Relaxed structures: InAlAsBi

Superlattices of InAlAsBi and InGaAsBi were built with (001) interfaces. Each has n planes of Al and then n of Ga, and n was varied. Indices refer to the conventional cell of the ordered crystal (Pmm2). Each stands free: its atoms and lattice relaxed, so the two kinds of layer share one in-plane lattice. The two pure crystals are given unstrained, in the same structure.

In2AlGaAs2Bi2 (Pmm2), 2 + 2 superlattice, relaxed in PBEsol (GPAW):
{"group": "Pmm2", "cell": {"a": 4.335, "b": 4.413, "c": 24.892}, "sites": [["Al", "1a", 0, 0, 0.506], ["Al", "1a", 0, 0, 0.7556], ["As", "1c", 0.5, 0, 0.0588], ["As", "1c", 0.5, 0, 0.3091], ["As", "1c", 0.5, 0, 0.5584], ["As", "1c", 0.5, 0, 0.808], ["Bi", "1b", 0, 0.5, 0.1926], ["Bi", "1b", 0, 0.5, 0.4427], ["Bi", "1b", 0, 0.5, 0.6923], ["Bi", "1b", 0, 0.5, 0.9422], ["Ga", "1a", 0, 0, 0.0052], ["Ga", "1a", 0, 0, 0.2556], ["In", "1d", 0.5, 0.5, 0.1184], ["In", "1d", 0.5, 0.5, 0.3687], ["In", "1d", 0.5, 0.5, 0.6184], ["In", "1d", 0.5, 0.5, 0.8681]]}
